Relaxed structures: Mn23C6

In Mn23C6, one C atom in 6 was replaced by O or Ge. All runs used one cell of 29 atoms, in which the atoms and the lattice relaxed.

O substituting for C in Mn23C6 (Fm-3m), 1 in 6, spin-polarized, relaxed in PBEsol (doubtful):
{"group": "I4mm", "cell": {"a": 7.267, "c": 10.264}, "sites": [["C", "2a", 0, 0, 0.7227], ["C", "8c", 0.2251, 0.2251, 0.4994], ["Mn", "2a", 0, 0, 0.0027], ["Mn", "4b", 0, 0.5, 0.2485], ["Mn", "8c", 0.1666, 0.1666, 0.8322], ["Mn", "8c", 0.1711, 0.1711, 0.1641], ["Mn", "8d", 0, 0.2363, 0.6177], ["Mn", "8d", 0, 0.2428, 0.3813], ["Mn", "8d", 0, 0.336, 0.9982], ["O", "2a", 0, 0, 0.3057]]}

Ge substituting for C in Mn23C6 (Fm-3m), 1 in 6, spin-polarized, relaxed in PBEsol (doubtful):
{"group": "I4mm", "cell": {"a": 7.392, "c": 10.311}, "sites": [["C", "2a", 0, 0, 0.7217], ["C", "8c", 0.2239, 0.2239, 0.4941], ["Ge", "2a", 0, 0, 0.2662], ["Mn", "2a", 0, 0, 0.0227], ["Mn", "4b", 0, 0.5, 0.2434], ["Mn", "8c", 0.163, 0.163, 0.8354], ["Mn", "8c", 0.1922, 0.1922, 0.1641], ["Mn", "8d", 0, 0.2357, 0.6177], ["Mn", "8d", 0, 0.2578, 0.3867], ["Mn", "8d", 0, 0.3337, 0.0026]]}
